Relaxed structures: HfSnSe4

In HfSnSe4, a fraction x of the Hf atoms was replaced by Zr. Every composition used one cell of 12 atoms with 2 of these sites, and the atoms and the lattice relaxed.

HfSnSe4 (P-1), relaxed in HSE06+D3(BJ) (our DFT code):
{"group": "P-1", "cell": {"a": 3.735, "b": 6.426, "c": 6.552, "alpha": 81.36, "beta": 89.98, "gamma": 73.13}, "sites": [["Hf", "1a", 0, 0, 0], ["Se", "2i", 0.1286, 0.742, 0.3744], ["Se", "2i", 0.3709, 0.2585, 0.1209], ["Sn", "1f", 0.5, 0, 0.5]]}

HfZrSn2Se8 (P-1), relaxed in HSE06+D3(BJ) (our DFT code):
{"group": "P-1", "cell": {"a": 6.419, "b": 7.479, "c": 7.551, "alpha": 60.31, "beta": 89.17, "gamma": 73.06}, "sites": [["Hf", "1c", 0, 0.5, 0], ["Se", "2i", 0.258, 0.2483, 0.3743], ["Se", "2i", 0.2592, 0.747, 0.3764], ["Se", "2i", 0.2595, 0.2469, 0.8788], ["Se", "2i", 0.2595, 0.7444, 0.8789], ["Sn", "1b", 0, 0, 0.5], ["Sn", "1g", 0, 0.5, 0.5], ["Zr", "1a", 0, 0, 0]]}

HfZrSn2Se8 (P-1), relaxed in vdW-DF-C09 (SIESTA):
{"group": "P-1", "cell": {"a": 6.389, "b": 7.538, "c": 7.687, "alpha": 60.67, "beta": 88.74, "gamma": 72.71}, "sites": [["Hf", "1c", 0, 0.5, 0], ["Se", "2i", 0.2621, 0.2464, 0.8792], ["Se", "2i", 0.2622, 0.7423, 0.8793], ["Se", "2i", 0.2655, 0.2532, 0.3595], ["Se", "2i", 0.2673, 0.7514, 0.3627], ["Sn", "1b", 0, 0, 0.5], ["Sn", "1g", 0, 0.5, 0.5], ["Zr", "1a", 0, 0, 0]]}

ZrSnSe4 (P-1), relaxed in r2SCAN+D3(BJ) (our DFT code):
{"group": "P-1", "cell": {"a": 3.792, "b": 6.61, "c": 6.682, "alpha": 81.62, "beta": 90.0, "gamma": 73.35}, "sites": [["Se", "2i", 0.1252, 0.7493, 0.3727], ["Se", "2i", 0.3745, 0.2512, 0.1238], ["Sn", "1f", 0.5, 0, 0.5], ["Zr", "1a", 0, 0, 0]]}

ZrSnSe4 (P-1), relaxed in rVV10 (our DFT code) (doubtful: it relaxed to a cell whose proportions differ from the given one's by over 8%):
{"group": "P-1", "cell": {"a": 3.85, "b": 6.515, "c": 6.87, "alpha": 97.6, "beta": 90.0, "gamma": 107.16}, "sites": [["Se", "2i", 0.1301, 0.2604, 0.3608], ["Se", "2i", 0.3712, 0.742, 0.1248], ["Sn", "1f", 0.5, 0, 0.5], ["Zr", "1a", 0, 0, 0]]}

ZrSnSe4 (started in P-1), relaxed in HSE06+D3(BJ) (our DFT code):
{"group": "C2/m", "cell": {"a": 12.259, "b": 3.744, "c": 6.569, "beta": 98.94}, "sites": [["Se", "4i", 0.1297, 0, 0.3764], ["Se", "4i", 0.1302, 0.5, 0.8786], ["Sn", "2d", 0, 0.5, 0.5], ["Zr", "2a", 0, 0, 0]]}
